Computed properties of KNa2YBrCl5 (P1)

This crystal was built from KNa2YCl6 (R3) by replacing 16.7% of the Cl by Br in an ordered pattern.

The geometry is from HSE06 (VASP, 450 eV cutoff). Values from r2SCAN (VASP) and the machine-learned potential PET-MAD-S 1.6 follow a separate relaxation.

Computing times, on virtual CPUs of a shared Intel Xeon server
Method | k-points | One run
HSE06 (VASP) | 2×2×2 | 5.5 min on 6 CPUs
r2SCAN (VASP) | 4×4×4 | 5.2 min on 2 CPUs
SCAN (VASP) | 4×4×4 | 10 min on 2 CPUs
mTASK (VASP) | 4×4×4 | 27 min on 2 CPUs
HSEsol (VASP) | 2×2×2 | 2.4 min on 8 CPUs
PET-MAD-S 1.6 | n/a | under 1 s on 1 CPU
One run is the wall time to compute the 10-atom cell from scratch, at fixed geometry with those k-points, plus any analysis of its bands, orbitals and charges, which differs between methods. Semilocal runs correct the energies, forces and stresses of HSE06 (VASP) for a coarse k-mesh, and a single run's time leaves them out.

The formation energy's elemental references include the Br2 molecule. The HSE06 k-mesh is coarse, which can put its gap about 0.05 eV off.

{"space_group": "P1 (No. 1)", "abc_angstrom": [7.179, 7.223, 7.707], "angles": [62.23, 89.15, 60.76], "sites": [["Na", "1a", 0.791, 0.406, 0.3921], ["Na", "1a", 0.3048, 0.4222, 0.8667], ["Br", "1a", 0.8692, 0.5665, 0.6655], ["Cl", "1a", 0.2221, 0.9108, 0.658], ["Cl", "1a", 0.5667, 0.2027, 0.659], ["Cl", "1a", 0.6564, 0.2491, 0.1852], ["Cl", "1a", 0.4342, 0.9053, 0.1923], ["Cl", "1a", 0.0996, 0.464, 0.1935], ["K", "1a", 0.0034, 0.9886, 0.0053], ["Y", "1a", 0.4743, 0.0411, 0.4478]]}

At 0 K, PET-MAD-S 1.6 finds no imaginary vibration in a supercell of 80 atoms.

Property | HSE06 | r2SCAN | PET-MAD-S 1.6
Band gap (eV) | 6.37 | 5.54 | n/a
Formation energy (eV/atom) | −2.161 | −2.307 | −2.326
Volume per atom (Å³) | 29.66 | 28.78 | 29.08
Bulk modulus (GPa) | n/a | n/a | 19

In HSE06 the gap is direct; the valence edge is mainly Br p and Cl p; the conduction edge is mainly Cl s and Na s.